Relaxed structures: Mn3Co5Ni2

The amount of Fe in Mn3Co5Ni2 was varied, by putting it in place of one Co atom (site 1 of 5) in cells of 20 and 10 atoms. In each cell the atoms and the lattice relaxed.

Fe substituting for Co (site 1 of 5) in Mn3Co5Ni2 (P4mm), 20% Fe, spin-polarized, not the ground state, relaxed in PBEsol (doubtful):
10
Lattice="2.4243 0 0 0 2.4243 0 0 0 17.6254" pbc="T T T"
Co 1.212 1.212 0.097
Co 0 0 1.801
Co 1.212 1.212 3.59
Mn 0 0 5.264
Co 1.212 1.212 7.031
Mn 0 0 8.735
Ni 1.212 1.212 10.521
Mn 0 0 12.31
Ni 1.212 1.212 14.074
Fe 0 0 15.892
